Relaxed structures from a DFT study of Co on B's site in BN (F-43m)

They can include metastable forms and reference structures, such as a clean host or a free molecule. Learned potentials proposed many of the starting structures, and made any amorphous part.

A periodic cell (B63CoN64, atomic moments summing to 1.8 μB), relaxed in r2SCAN:
128
Lattice="-7.2194 0 7.2194 0 7.2194 7.2194 -7.2194 7.2194 0" pbc="T T T"
B -3.61 1.805 1.805
B -5.413 3.608 1.805
B -1.806 3.61 1.805
B -7.222 5.387 1.841
B -3.61 5.414 1.804
B -9.045 7.215 1.838
B -5.391 7.226 1.841
B -7.215 9.051 1.843
N -2.708 2.707 2.708
N -4.512 4.511 2.708
N -6.314 6.314 2.718
N -8.124 8.124 2.719
B -7.22 3.61 3.609
B -3.61 3.609 3.612
B -9.027 5.411 3.618
B -5.412 5.411 3.618
B -1.805 5.415 3.609
B -10.828 7.218 3.609
B -7.219 7.219 3.618
B -3.61 7.22 3.61
B -9.027 9.026 3.619
B -5.412 9.027 3.618
B -7.219 10.828 3.61
N -4.513 2.705 4.514
N -6.316 4.509 4.515
N -2.707 4.512 4.513
N -8.123 6.316 4.514
N -4.51 6.315 4.515
N -9.929 8.122 4.515
N -6.316 8.122 4.514
N -8.123 9.928 4.515
B -5.415 3.608 5.418
B -7.219 5.413 5.418
B -3.607 5.415 5.417
B -9.026 7.219 5.418
B -5.413 7.219 5.418
B -10.832 9.021 5.418
B -7.22 9.025 5.418
B -9.023 10.829 5.417
B -5.41 10.822 5.41
N -6.323 2.703 6.319
N -8.123 4.512 6.316
N -4.511 4.511 6.316
N -9.927 6.316 6.317
N -6.316 6.316 6.317
N -2.702 6.322 6.318
N -11.739 8.115 6.319
N -8.122 8.121 6.318
N -4.511 8.122 6.316
N -9.928 9.926 6.316
N -6.316 9.926 6.316
N -8.116 11.734 6.317
B -7.222 3.608 7.222
B -3.609 3.609 7.217
B -9.026 5.413 7.222
B -5.414 5.414 7.221
B -10.832 7.216 7.222
B -7.219 7.218 7.221
B -3.607 7.221 7.222
B -12.618 9.041 7.23
B -9.025 9.023 7.221
B -5.413 9.025 7.222
B -7.217 10.829 7.222
B -9.038 12.617 7.226
N -8.122 2.707 8.12
N -9.928 4.511 8.122
N -6.316 4.512 8.121
N -11.735 6.316 8.12
N -8.122 6.316 8.12
N -4.511 6.317 8.121
N -9.927 8.12 8.121
N -6.317 8.121 8.12
N -2.705 8.121 8.119
N -11.719 9.94 8.128
N -8.122 9.925 8.12
N -4.511 9.926 8.122
N -9.938 11.719 8.127
N -6.316 11.731 8.12
N -13.44 8.223 8.264
N -8.214 13.437 8.256
B -5.415 3.615 9.03
B -7.221 5.413 9.024
B -3.615 5.414 9.029
B -9.025 7.217 9.025
B -5.414 7.22 9.025
B -10.823 9.023 9.029
B -7.218 9.024 9.025
B -9.023 10.822 9.029
N -8.124 4.511 9.925
N -9.928 6.314 9.925
N -6.316 6.315 9.922
N -11.713 8.123 9.946
N -8.122 8.121 9.923
N -4.511 8.122 9.925
N -13.536 9.944 9.945
N -9.928 9.928 9.922
N -6.315 9.926 9.925
N -11.73 11.73 9.923
N -8.123 11.714 9.944
N -9.942 13.535 9.943
B -5.411 5.409 10.82
B -7.219 7.218 10.827
B -9.028 9.028 10.819
B -5.415 9.022 10.828
B -10.829 10.829 10.828
N -8.12 6.318 11.726
N -9.949 8.126 11.705
N -6.319 8.119 11.727
N -11.731 9.927 11.728
N -8.125 9.95 11.704
N -13.533 11.706 11.703
N -9.927 11.731 11.729
N -11.709 13.531 11.705
B -9.05 7.242 12.601
B -10.835 9.029 12.63
B -7.242 9.052 12.6
B -9.029 10.835 12.63
B -14.416 12.604 12.599
B -10.823 12.629 12.631
B -12.61 14.413 12.602
N -8.255 8.256 13.401
N -13.408 13.397 13.402
N -9.949 9.949 13.532
N -11.708 11.707 13.532
Co -7.215 7.222 14.428
B -9.05 9.052 14.415
B -10.829 10.828 14.434
B -12.607 12.604 14.414

A periodic cell (B63CoN64, atomic moments summing to 3.6 μB), relaxed in r2SCAN:
128
Lattice="-7.2194 0 7.2194 0 7.2194 7.2194 -7.2194 7.2194 0" pbc="T T T"
B -3.609 3.609 0.001
Co -7.219 7.219 0.009
B -3.613 1.807 1.807
B -1.803 3.609 1.806
B -3.606 5.412 1.806
N -2.707 2.707 2.706
N -4.513 4.512 2.705
N -6.319 6.317 2.706
N -8.119 8.121 2.706
B -3.61 0 3.61
B -5.416 1.805 3.61
B -3.61 3.609 3.61
B -9.029 5.411 3.617
B -5.416 5.413 3.611
B -1.803 5.413 3.61
B -7.219 7.219 3.61
B -3.609 7.218 3.611
B -9.023 9.025 3.612
B -5.41 9.027 3.617
N -4.512 2.707 4.511
N -6.318 4.511 4.511
N -2.707 4.511 4.511
N -8.122 6.316 4.511
N -4.514 6.315 4.511
N -9.925 8.123 4.511
N -6.316 8.122 4.51
N -8.12 9.927 4.511
B -9.029 3.615 5.414
B -5.416 3.61 5.415
B -10.82 5.41 5.412
B -7.22 5.414 5.415
B -3.613 5.412 5.413
B -9.023 7.22 5.415
B -5.416 7.218 5.415
B -10.826 9.025 5.414
B -7.219 9.023 5.415
B -3.619 9.027 5.412
B -9.022 10.828 5.414
B -5.41 10.823 5.413
N -6.319 2.706 6.316
N -8.121 4.511 6.315
N -4.514 4.511 6.314
N -9.923 6.316 6.315
N -6.317 6.316 6.316
N -2.713 6.317 6.316
N -11.726 8.12 6.316
N -8.121 8.121 6.316
N -4.515 8.122 6.315
N -9.925 9.927 6.314
N -6.317 9.927 6.315
N -8.119 11.732 6.316
B -7.219 3.609 7.22
B -3.61 3.609 7.219
B -9.023 5.413 7.221
B -5.415 5.413 7.22
B -10.825 7.219 7.22
B -7.219 7.219 7.22
B -3.614 7.219 7.22
B -9.023 9.024 7.219
B -5.416 9.024 7.221
B -12.598 9.057 7.232
B -7.219 10.829 7.22
B -9.06 12.6 7.232
N -8.119 2.706 8.12
N -9.924 4.511 8.122
N -6.316 4.511 8.121
N -11.726 6.316 8.12
N -8.121 6.316 8.121
N -4.515 6.316 8.121
N -9.923 8.122 8.121
N -6.318 8.121 8.121
N -2.713 8.121 8.12
N -11.707 9.949 8.124
N -8.122 9.926 8.121
N -4.514 9.927 8.122
N -9.951 11.708 8.124
N -6.319 11.732 8.12
N -13.387 8.244 8.245
N -8.271 13.412 8.245
B -7.219 5.413 9.025
B -3.62 5.41 9.03
B -9.023 7.218 9.026
B -5.416 7.22 9.025
B -14.419 9.045 9.046
B -10.819 9.027 9.029
B -7.22 9.024 9.025
B -12.63 10.835 9.028
B -9.028 10.822 9.028
B -5.416 10.828 9.025
B -7.239 12.612 9.046
B -12.596 7.232 9.06
B -9.061 14.426 9.059
N -8.121 4.511 9.926
N -9.924 6.314 9.926
N -6.317 6.316 9.925
N -11.705 8.124 9.949
N -8.121 8.121 9.926
N -4.514 8.123 9.925
N -13.535 9.942 9.943
N -9.926 9.927 9.927
N -6.318 9.927 9.926
N -11.733 11.73 9.927
N -8.124 11.715 9.943
N -9.952 13.533 9.948
B -7.219 7.219 10.83
B -9.028 9.026 10.824
B -14.434 10.829 10.829
B -10.829 10.829 10.831
B -7.224 10.829 10.83
B -12.63 12.631 10.824
N -8.12 6.317 11.73
N -9.951 8.124 11.708
N -6.319 8.121 11.731
N -11.732 9.927 11.73
N -8.124 9.943 11.714
N -13.534 11.714 11.714
N -9.926 11.73 11.73
N -11.707 13.533 11.708
B -9.059 7.233 12.601
B -7.24 9.044 12.614
B -14.418 12.613 12.613
B -12.6 14.424 12.6
N -8.268 8.243 13.413
N -13.391 13.413 13.414
N -9.952 9.948 13.533
N -11.706 11.708 13.533
B -9.06 9.058 14.425
B -12.597 12.599 14.424

A periodic cell (B63CoN64, charge +2), relaxed in r2SCAN:
128
Lattice="-7.2194 0 7.2194 0 7.2194 7.2194 -7.2194 7.2194 0" pbc="T T T"
B -1.845 1.841 0.013
B -3.612 3.609 0.007
B -5.38 5.378 0.013
Co -7.223 7.218 0.026
B -1.849 0.019 1.843
B -3.621 1.812 1.81
B -0.019 1.846 1.843
B -5.411 3.602 1.81
B -1.814 3.618 1.81
B -7.206 5.373 1.843
B -3.604 5.408 1.81
B -5.376 7.2 1.842
N -2.71 2.708 2.705
N -4.513 4.511 2.706
N -6.32 6.316 2.708
N -8.124 8.122 2.708
B -3.614 0.013 3.611
B -5.411 1.812 3.601
B -1.814 1.811 3.617
B -7.211 3.608 3.611
B -3.611 3.609 3.608
B -0.014 3.611 3.611
B -9.027 5.413 3.622
B -5.411 5.407 3.616
B -1.814 5.408 3.6
B -7.222 7.22 3.62
B -3.611 7.206 3.611
B -5.417 9.025 3.622
N -4.513 2.708 4.509
N -6.318 4.512 4.51
N -2.71 4.512 4.509
N -8.124 6.317 4.511
N -4.515 6.315 4.51
N -9.929 8.123 4.511
N -6.32 8.121 4.511
N -8.126 9.926 4.511
B -5.383 0.022 5.378
B -7.203 1.838 5.378
B -3.604 1.812 5.407
B -9.027 3.617 5.417
B -5.411 3.617 5.407
B -1.814 3.602 5.407
B -10.824 5.414 5.417
B -7.22 5.416 5.417
B -3.621 5.407 5.407
B -0.021 5.381 5.378
B -9.024 7.221 5.417
B -5.419 7.217 5.417
B -1.841 7.197 5.378
B -7.223 9.022 5.417
B -3.62 9.024 5.417
B -5.417 10.821 5.417
N -6.318 2.711 6.314
N -8.124 4.512 6.316
N -4.516 4.512 6.313
N -9.929 6.317 6.315
N -6.32 6.317 6.315
N -2.715 6.315 6.313
N -11.728 8.123 6.314
N -8.124 8.122 6.315
N -4.515 8.121 6.316
N -9.929 9.926 6.314
N -6.32 9.926 6.316
N -8.125 11.727 6.314
B -5.378 1.843 7.195
B -7.222 3.62 7.219
B -3.612 3.61 7.201
B -9.024 5.417 7.222
B -5.42 5.417 7.218
B -1.847 5.375 7.194
B -10.82 7.22 7.219
B -7.222 7.219 7.219
B -3.623 7.219 7.219
B -9.024 9.021 7.218
B -5.419 9.022 7.222
B -7.222 10.818 7.219
N -8.125 2.71 8.121
N -9.929 4.512 8.12
N -6.32 4.513 8.12
N -11.73 6.316 8.12
N -8.124 6.317 8.12
N -4.515 6.317 8.12
N -9.928 8.122 8.121
N -6.32 8.121 8.12
N -2.714 8.123 8.121
N -11.72 9.941 8.129
N -8.124 9.926 8.12
N -4.515 9.927 8.121
N -9.943 11.717 8.129
N -6.319 11.728 8.12
N -13.431 8.228 8.22
N -8.234 13.429 8.22
B -5.418 3.622 9.026
B -7.224 5.417 9.022
B -3.625 5.415 9.026
B -9.024 7.217 9.021
B -5.42 7.221 9.022
B -10.819 9.024 9.026
B -7.22 9.022 9.022
B -9.026 10.816 9.026
N -8.125 4.512 9.925
N -9.929 6.316 9.924
N -6.32 6.318 9.925
N -11.72 8.127 9.94
N -8.124 8.121 9.925
N -4.515 8.123 9.925
N -13.535 9.941 9.94
N -9.928 9.926 9.928
N -6.319 9.927 9.925
N -11.734 11.732 9.928
N -8.129 11.717 9.94
N -9.943 13.531 9.94
B -5.418 5.415 10.82
B -7.222 7.219 10.817
B -9.025 9.023 10.821
B -10.831 10.829 10.831
N -8.125 6.314 11.725
N -9.938 8.126 11.721
N -6.318 8.124 11.725
N -11.733 9.928 11.733
N -8.128 9.935 11.721
N -13.535 11.722 11.721
N -9.93 11.731 11.733
N -11.725 13.532 11.721
N -8.213 8.208 13.442
N -13.449 13.45 13.442
N -9.939 9.936 13.535
N -11.724 11.721 13.535

A periodic cell (B63CoN64, charge -2, atomic moments summing to 1.8 μB), relaxed in r2SCAN:
128
Lattice="-7.2194 0 7.2194 0 7.2194 7.2194 -7.2194 7.2194 0" pbc="T T T"
N -2.706 2.705 2.707
N -4.514 4.513 2.707
N -6.319 6.319 2.71
N -8.119 8.119 2.71
B -3.61 3.609 3.612
B -5.422 5.421 3.608
B -7.219 7.219 3.601
B -9.017 9.016 3.608
N -4.513 2.706 4.515
N -6.317 4.513 4.513
N -2.706 4.512 4.515
N -8.123 6.315 4.512
N -4.514 6.317 4.513
N -9.925 8.121 4.513
N -6.316 8.123 4.512
N -8.121 9.924 4.513
B -5.421 3.607 5.423
B -7.222 5.413 5.414
B -3.607 5.421 5.421
B -9.026 7.216 5.414
B -5.413 7.222 5.414
B -10.832 9.017 5.422
B -7.217 9.024 5.414
B -9.017 10.831 5.422
N -6.32 2.711 6.319
N -8.123 4.513 6.316
N -4.513 4.513 6.318
N -9.925 6.315 6.316
N -6.317 6.317 6.318
N -2.712 6.319 6.319
N -11.728 8.118 6.319
N -8.121 8.12 6.318
N -4.514 8.123 6.316
N -9.926 9.925 6.318
N -6.315 9.925 6.315
N -8.118 11.726 6.319
B -7.221 3.601 7.223
B -9.027 5.411 7.22
B -5.413 5.412 7.225
B -10.837 7.217 7.223
B -7.219 7.218 7.222
B -3.602 7.221 7.223
B -9.026 9.025 7.224
B -5.413 9.027 7.221
B -10.829 10.829 7.23
B -7.217 10.836 7.223
B -12.627 9.031 7.257
B -9.031 12.626 7.257
N -8.121 2.714 8.121
N -9.925 4.513 8.124
N -6.316 4.512 8.124
N -11.724 6.318 8.121
N -8.121 6.317 8.122
N -4.512 6.315 8.123
N -9.925 8.122 8.124
N -6.317 8.12 8.122
N -2.714 8.12 8.121
N -8.123 9.925 8.124
N -4.513 9.924 8.123
N -11.707 9.951 8.124
N -9.951 11.707 8.124
N -6.318 11.724 8.121
N -13.399 8.26 8.262
N -8.26 13.396 8.262
B -9.017 3.607 9.021
B -10.831 5.42 9.021
B -7.217 5.412 9.028
B -12.634 7.248 9.025
B -9.026 7.221 9.029
B -5.412 7.217 9.028
B -14.409 9.024 9.024
B -10.831 9.028 9.031
B -7.221 9.026 9.028
B -3.608 9.017 9.021
B -12.63 10.827 9.032
B -9.029 10.83 9.032
B -5.421 10.829 9.02
B -10.828 12.629 9.032
B -7.249 12.634 9.024
B -9.024 14.409 9.025
N -8.121 4.514 9.928
N -9.924 6.317 9.928
N -6.316 6.315 9.927
N -8.123 8.123 9.927
N -4.514 8.12 9.928
N -9.928 9.927 9.925
N -6.317 9.924 9.928
N -11.73 11.729 9.926
N -8.123 11.708 9.95
N -9.95 13.534 9.95
N -11.707 8.122 9.951
N -13.535 9.95 9.951
B -9.018 5.42 10.838
B -10.832 7.228 10.829
B -7.219 7.219 10.842
B -12.629 9.028 10.829
B -9.031 9.031 10.828
B -5.42 9.017 10.837
B -14.428 10.826 10.829
B -10.829 10.828 10.83
B -7.23 10.832 10.829
B -12.627 12.626 10.828
B -9.029 12.628 10.829
B -10.826 14.428 10.829
N -8.118 6.32 11.733
N -9.956 8.127 11.701
N -6.32 8.118 11.734
N -11.731 9.926 11.729
N -8.127 9.956 11.701
N -13.531 11.701 11.701
N -9.927 11.731 11.729
N -11.701 13.53 11.701
B -9.046 7.256 12.624
B -10.831 9.033 12.632
B -7.257 9.045 12.625
B -12.624 10.827 12.632
B -9.034 10.83 12.632
B -14.401 12.612 12.625
B -10.827 12.623 12.632
B -12.613 14.4 12.624
N -8.298 8.299 13.379
N -13.36 13.357 13.379
N -9.959 9.958 13.536
N -11.699 11.699 13.536
Co -7.219 7.218 14.355
B -9.03 9.03 14.417
B -10.829 10.829 14.43
B -12.628 12.627 14.417

A periodic cell (B63CoN64, charge -4), relaxed in r2SCAN:
128
Lattice="-7.2194 0 7.2194 0 7.2194 7.2194 -7.2194 7.2194 0" pbc="T T T"
N -2.705 2.705 2.703
N -4.513 4.514 2.704
N -6.319 6.318 2.719
N -8.119 8.119 2.718
B -3.61 3.609 3.608
B -5.425 5.424 3.607
B -7.22 7.218 3.602
B -9.013 9.013 3.606
N -4.513 2.706 4.512
N -6.318 4.512 4.511
N -2.707 4.513 4.51
N -8.124 6.314 4.513
N -4.512 6.317 4.511
N -9.925 8.121 4.511
N -6.315 8.122 4.513
N -8.121 9.926 4.511
B -5.425 3.604 5.427
B -7.222 5.409 5.41
B -3.606 5.423 5.427
B -9.029 7.216 5.41
B -5.41 7.221 5.41
B -10.833 9.013 5.427
B -7.216 9.028 5.41
B -9.016 10.832 5.426
N -6.318 2.721 6.319
N -8.123 4.514 6.313
N -4.513 4.511 6.316
N -9.923 6.314 6.313
N -6.318 6.317 6.317
N -2.722 6.317 6.318
N -11.717 8.12 6.319
N -8.12 8.121 6.316
N -4.515 8.123 6.314
N -9.927 9.925 6.316
N -6.316 9.924 6.313
N -8.121 11.715 6.317
B -7.219 3.601 7.221
B -9.029 5.409 7.217
B -5.409 5.409 7.223
B -10.836 7.218 7.22
B -7.22 7.219 7.222
B -3.602 7.218 7.221
B -12.653 9.005 7.242
B -9.029 9.029 7.223
B -5.41 9.028 7.216
B -10.829 10.829 7.234
B -7.219 10.837 7.221
B -9.004 12.653 7.241
N -8.117 2.718 8.118
N -9.926 4.512 8.12
N -6.314 4.514 8.123
N -11.719 6.32 8.118
N -8.121 6.316 8.12
N -4.514 6.314 8.123
N -9.925 8.124 8.123
N -6.317 8.121 8.12
N -2.719 8.117 8.118
N -8.124 9.924 8.123
N -4.513 9.925 8.119
N -11.706 9.95 8.122
N -9.951 11.707 8.122
N -6.321 11.719 8.12
N -13.385 8.273 8.275
N -8.273 13.385 8.274
B -9.013 3.605 9.015
B -10.832 5.426 9.015
B -7.216 5.409 9.03
B -12.657 7.239 9.004
B -9.03 7.222 9.03
B -5.409 7.216 9.03
B -14.418 9 9.003
B -10.836 9.03 9.033
B -7.223 9.029 9.03
B -3.606 9.013 9.015
B -12.626 10.822 9.033
B -9.031 10.836 9.033
B -5.424 10.832 9.016
B -10.822 12.626 9.032
B -7.239 12.659 9.002
B -9.001 14.417 9.005
N -8.121 4.511 9.924
N -9.926 6.317 9.925
N -6.314 6.314 9.923
N -8.124 8.123 9.923
N -4.512 8.122 9.924
N -9.927 9.926 9.926
N -6.317 9.925 9.924
N -11.731 11.732 9.927
N -11.706 8.124 9.952
N -13.533 9.952 9.953
N -8.123 11.705 9.952
N -9.953 13.534 9.953
B -9.013 5.423 10.832
B -10.829 7.236 10.831
B -7.219 7.218 10.837
B -12.627 9.03 10.824
B -9.029 9.03 10.837
B -5.424 9.014 10.833
B -14.421 10.828 10.83
B -10.829 10.829 10.831
B -7.237 10.828 10.831
B -12.629 12.627 10.838
B -9.03 12.626 10.822
B -10.83 14.422 10.831
N -8.12 6.318 11.715
N -9.951 8.122 11.705
N -6.319 8.12 11.716
N -11.73 9.928 11.731
N -8.122 9.951 11.705
N -13.537 11.705 11.706
N -9.928 11.731 11.731
N -11.706 13.535 11.705
B -10.823 9.029 12.63
B -12.628 10.836 12.63
B -9.03 10.822 12.629
B -10.837 12.627 12.63
B -9.003 7.239 12.656
B -7.238 9 12.659
B -14.42 12.656 12.659
B -12.656 14.419 12.658
N -8.278 8.277 13.382
N -13.381 13.38 13.381
N -9.954 9.953 13.533
N -11.705 11.704 13.535
Co -7.218 7.22 14.426
B -8.998 8.997 14.422
B -10.828 10.828 14.419
B -12.662 12.661 14.423

A periodic cell (B63CoN64, charge -3, atomic moments summing to 1.1 μB), relaxed in r2SCAN:
128
Lattice="-7.2194 0 7.2194 0 7.2194 7.2194 -7.2194 7.2194 0" pbc="T T T"
N -2.706 2.705 2.705
N -4.513 4.513 2.705
N -6.32 6.32 2.709
N -8.118 8.117 2.71
B -3.61 3.609 3.61
B -5.424 5.423 3.603
B -7.219 7.219 3.6
B -9.015 9.015 3.603
N -4.513 2.705 4.513
N -6.318 4.512 4.51
N -2.706 4.513 4.513
N -8.123 6.316 4.514
N -4.513 6.317 4.51
N -9.925 8.121 4.51
N -6.316 8.122 4.514
N -8.121 9.925 4.51
B -5.423 3.606 5.426
B -7.221 5.411 5.412
B -3.607 5.423 5.426
B -9.027 7.218 5.413
B -5.411 7.22 5.412
B -10.832 9.015 5.426
B -7.218 9.027 5.412
B -9.015 10.832 5.426
N -6.32 2.719 6.319
N -8.123 4.514 6.314
N -4.512 4.511 6.317
N -9.924 6.315 6.315
N -6.317 6.317 6.317
N -2.718 6.319 6.319
N -11.72 8.118 6.319
N -8.121 8.121 6.317
N -4.515 8.123 6.315
N -9.927 9.927 6.316
N -6.316 9.924 6.314
N -8.119 11.719 6.319
B -7.22 3.602 7.221
B -9.027 5.411 7.218
B -5.411 5.41 7.221
B -10.836 7.218 7.221
B -7.219 7.219 7.22
B -3.602 7.219 7.221
B -12.642 9.016 7.246
B -9.029 9.027 7.221
B -5.411 9.027 7.218
B -10.829 10.828 7.233
B -7.219 10.836 7.221
B -9.017 12.639 7.247
N -8.118 2.715 8.12
N -9.925 4.512 8.122
N -6.315 4.515 8.123
N -11.724 6.32 8.12
N -8.121 6.317 8.12
N -4.515 6.315 8.123
N -9.924 8.122 8.123
N -6.318 8.121 8.12
N -2.716 8.117 8.121
N -8.123 9.923 8.123
N -4.513 9.925 8.122
N -11.706 9.951 8.123
N -9.952 11.706 8.124
N -6.32 11.723 8.12
N -13.39 8.268 8.261
N -8.268 13.388 8.262
B -9.015 3.606 9.02
B -10.832 5.423 9.019
B -7.218 5.41 9.031
B -9.028 7.22 9.031
B -5.411 7.218 9.031
B -12.64 7.25 9.017
B -14.408 9.017 9.017
B -10.832 9.03 9.031
B -7.221 9.027 9.031
B -3.606 9.015 9.02
B -12.627 10.826 9.031
B -9.031 10.831 9.031
B -5.424 10.832 9.02
B -10.826 12.627 9.031
B -7.25 12.639 9.017
B -9.017 14.408 9.017
N -8.122 4.512 9.927
N -9.926 6.316 9.927
N -6.316 6.315 9.923
N -8.123 8.122 9.924
N -4.512 8.121 9.927
N -9.928 9.927 9.926
N -6.317 9.926 9.927
N -11.731 11.73 9.926
N -11.707 8.126 9.952
N -13.532 9.95 9.952
N -8.127 11.707 9.952
N -9.95 13.532 9.951
B -9.016 5.422 10.835
B -10.83 7.233 10.829
B -7.219 7.219 10.838
B -12.629 9.029 10.828
B -9.03 9.03 10.829
B -5.423 9.015 10.835
B -14.424 10.827 10.829
B -10.829 10.829 10.829
B -7.234 10.83 10.829
B -12.628 12.628 10.829
B -9.029 12.628 10.828
B -10.828 14.424 10.829
N -8.118 6.32 11.729
N -9.952 8.126 11.703
N -6.321 8.117 11.728
N -11.73 9.927 11.729
N -8.126 9.951 11.703
N -13.531 11.705 11.702
N -9.927 11.73 11.73
N -11.706 13.532 11.703
B -9.029 7.249 12.647
B -10.828 9.031 12.632
B -7.248 9.025 12.649
B -12.626 10.83 12.631
B -9.031 10.827 12.631
B -14.409 12.629 12.647
B -10.83 12.626 12.631
B -12.631 14.409 12.648
N -8.294 8.293 13.39
N -13.364 13.362 13.39
N -9.958 9.957 13.534
N -11.699 11.699 13.534
Co -7.218 7.218 14.376
B -9.024 9.022 14.417
B -10.829 10.828 14.424
B -12.634 12.633 14.416

A periodic cell (B63CoN64, charge -1, atomic moments summing to 2.7 μB), relaxed in r2SCAN:
128
Lattice="-7.2194 0 7.2194 0 7.2194 7.2194 -7.2194 7.2194 0" pbc="T T T"
Co -7.219 7.219 0.002
N -2.706 2.706 2.705
N -4.513 4.513 2.705
N -6.318 6.319 2.708
N -8.12 8.119 2.708
B -3.61 3.609 3.61
B -5.418 5.417 3.609
B -7.219 7.218 3.606
B -9.021 9.021 3.609
N -4.513 2.706 4.512
N -6.317 4.512 4.512
N -2.707 4.512 4.512
N -8.123 6.315 4.512
N -4.514 6.316 4.512
N -9.925 8.121 4.512
N -6.316 8.122 4.511
N -8.121 9.925 4.512
B -5.418 3.608 5.418
B -7.221 5.413 5.415
B -3.608 5.417 5.418
B -9.025 7.218 5.415
B -5.414 7.22 5.415
B -10.83 9.02 5.418
B -7.218 9.024 5.415
B -9.02 10.83 5.418
N -6.319 2.708 6.318
N -8.123 4.512 6.315
N -4.513 4.513 6.316
N -9.926 6.316 6.315
N -6.317 6.317 6.316
N -2.709 6.318 6.318
N -11.73 8.119 6.318
N -8.121 8.121 6.316
N -4.513 8.123 6.315
N -9.925 9.925 6.315
N -6.316 9.926 6.315
N -8.119 11.729 6.318
B -7.219 3.605 7.221
B -9.025 5.413 7.219
B -5.414 5.413 7.221
B -10.834 7.219 7.221
B -7.219 7.218 7.22
B -3.605 7.219 7.221
B -12.613 9.044 7.248
B -9.025 9.024 7.221
B -5.414 9.025 7.219
B -10.829 10.828 7.225
B -7.219 10.833 7.221
B -9.044 12.613 7.248
N -8.12 2.709 8.118
N -9.926 4.512 8.121
N -6.315 4.513 8.122
N -11.73 6.318 8.119
N -8.122 6.316 8.12
N -4.513 6.315 8.122
N -9.925 8.122 8.122
N -6.317 8.121 8.12
N -2.71 8.119 8.119
N -8.123 9.925 8.122
N -4.513 9.926 8.121
N -11.706 9.951 8.124
N -9.952 11.706 8.124
N -6.319 11.73 8.119
N -13.395 8.263 8.264
N -8.263 13.393 8.264
B -9.021 3.608 9.022
B -10.83 5.417 9.022
B -7.218 5.413 9.026
B -12.613 7.247 9.046
B -9.025 7.219 9.026
B -5.414 7.218 9.026
B -14.41 9.044 9.046
B -10.825 9.028 9.03
B -7.22 9.024 9.026
B -3.609 9.021 9.022
B -12.629 10.832 9.03
B -9.029 10.824 9.03
B -5.418 10.83 9.022
B -10.833 12.628 9.03
B -7.248 12.613 9.046
B -9.044 14.41 9.046
N -8.122 4.513 9.925
N -9.925 6.316 9.925
N -6.316 6.315 9.925
N -8.123 8.122 9.925
N -4.513 8.121 9.925
N -9.927 9.926 9.926
N -6.317 9.925 9.925
N -11.731 11.73 9.926
N -11.706 8.124 9.952
N -13.534 9.951 9.951
N -8.124 11.705 9.951
N -9.952 13.533 9.951
B -9.02 5.417 10.832
B -10.829 7.224 10.83
B -7.219 7.219 10.834
B -12.629 9.029 10.834
B -9.029 9.029 10.826
B -5.418 9.02 10.832
B -14.433 10.828 10.83
B -10.829 10.829 10.83
B -7.225 10.829 10.83
B -12.629 12.628 10.826
B -9.029 12.628 10.834
B -10.829 14.433 10.83
N -8.12 6.319 11.729
N -9.952 8.124 11.706
N -6.319 8.119 11.729
N -11.731 9.927 11.729
N -8.125 9.951 11.706
N -13.534 11.705 11.705
N -9.927 11.73 11.73
N -11.706 13.533 11.705
B -9.046 7.248 12.614
B -10.834 9.029 12.63
B -7.249 9.045 12.614
B -12.628 10.824 12.63
B -9.03 10.833 12.63
B -14.409 12.612 12.614
B -10.825 12.628 12.63
B -12.613 14.409 12.614
N -8.266 8.266 13.392
N -13.392 13.391 13.392
N -9.952 9.951 13.533
N -11.706 11.705 13.533
B -9.045 9.045 14.41
B -10.829 10.828 14.433
B -12.612 12.612 14.41
